Monoclinic Rb3CrSi2O7 from first principles

The starting structure is that of Cs3AlGe2O7 (C2/c), with Al replaced by Cr, Cs replaced by Rb, and Ge replaced by Si.

Method
VASP relaxed the atoms and the lattice in PBE+U, with PBE PAW potentials (O, Si, Cr_pv, Rb_sv), a 520 eV cutoff, Gaussian smearing of 0.05 eV, U = 3.7 eV on Cr d and 4×4×4 k-points along the computed cell's own vectors. r2SCAN was run once at that geometry, with no U, from the same starting spins. Its potential for Cr has the 3p shell in the core. The spins are collinear and spin–orbit coupling is left out, so no moment has an orbital part. An atom's moment is the part within a sphere round it, so the atoms' moments needn't add up to the cell's. In a test, such moments on V to Ni lay typically 0.2 to 0.4 μB from measured ordered moments. In a test, a search of spin orders like the one below ended with antiparallel spins for three in four known antiferromagnets, and with parallel ones for seven in eight ferromagnets.

Computing times, on virtual CPUs of a shared server
Method | k-points | Work | Runs | Total CPU time
PBE+U (VASP) | 4×4×4 | 1 cell of 26 atoms, relaxed | 5 | 5.3 h
r2SCAN (VASP) | 4×4×4 | 1 cell of 26 atoms, fixed geometry | 1 | 2.9 h
A total includes any relaxation, mostly from another method's geometry, and further runs for band edges, spin states, other properties or references, whose cells and meshes can differ.

A machine-learned potential finds that the relaxed structure, once disturbed, distorts and gains about 10 meV per atom or more. The PBE+U formation energy is against the pure elements, each relaxed by the same method but with no U on Cr. It includes the fitted corrections of Wang et al. (2021) that the Materials Project uses: −0.687 eV for each O and −1.999 eV for each Cr. In a test on known compounds, such values lay typically 0.05 eV per atom from measured enthalpies, and over 0.18 in one case of ten. It doesn't show whether the crystal is stable against other compounds.

Structure
The crystal is monoclinic (C2/c). Its 26-atom cell in POSCAR format:
Rb3CrSi2O7
1.0
4.4857 -8.9533 -0.0115
4.4857 8.9533 -0.0115
-4.2568 0 5.9126
O Si Cr Rb
14 4 2 6
Direct
0.3112 0.3454 0.7268
0.3454 0.3112 0.2268
0.4802 0.7354 0.4827
0.6546 0.6888 0.7732
0.0085 0.7174 0.439
0.5198 0.2646 0.5173
0.7174 0.0085 0.939
0.7354 0.4802 0.9827
0.6456 0.3544 0.25
0.6888 0.6546 0.2732
0.2826 0.9915 0.061
0.3544 0.6456 0.75
0.9915 0.2826 0.561
0.2646 0.5198 0.0173
0.221 0.4397 0.7568
0.5603 0.779 0.7432
0.4397 0.221 0.2568
0.779 0.5603 0.2432
0.5522 0.4478 0.75
0.4478 0.5522 0.25
0.4201 0.0194 0.7343
0.0074 0.9926 0.75
0.0194 0.4201 0.2343
0.9926 0.0074 0.25
0.9806 0.5799 0.7657
0.5799 0.9806 0.2657

Spin moments in μB, in the same order of atoms:
PBE+U: −0.01 −0.01 −0.01 −0.01 −0.01 −0.01 −0.01 −0.01 0.00 −0.01 −0.01 0.00 −0.01 −0.01 0.01 0.01 0.01 0.01 2.92 2.92 0.00 0.00 0.00 0.00 0.00 0.00
r2SCAN: 0.00 0.00 0.00 0.00 −0.01 0.00 −0.01 0.00 0.00 0.00 −0.01 0.00 −0.01 0.00 0.01 0.01 0.01 0.01 2.84 2.84 0.00 0.00 0.00 0.00 0.00 0.00

Results
Property | Method and value
Net spin moment of the 26-atom cell | PBE+U gives 6.00 μB, r2SCAN gives 6.00 μB
Formation energy | PBE+U gives −2.621 eV/atom
Volume | PBE+U gives 18.23 Å³ per atom

In PBE+U the state given has parallel spins, and a gap at the computed k-points. Its spins started with sizes of 4 μB on Cr. The crystal was first relaxed from a start with parallel spins, and one other pattern of signs was then tried at that geometry. The first state is the one given. The other had antiparallel spins that cancel, and lay within 1 meV per atom of Cr of it, above or below. So small a difference leaves the true order open. The relaxation kept the symmetry of the atoms and their starting spins. Any distortions of under 0.02 Å were then averaged out.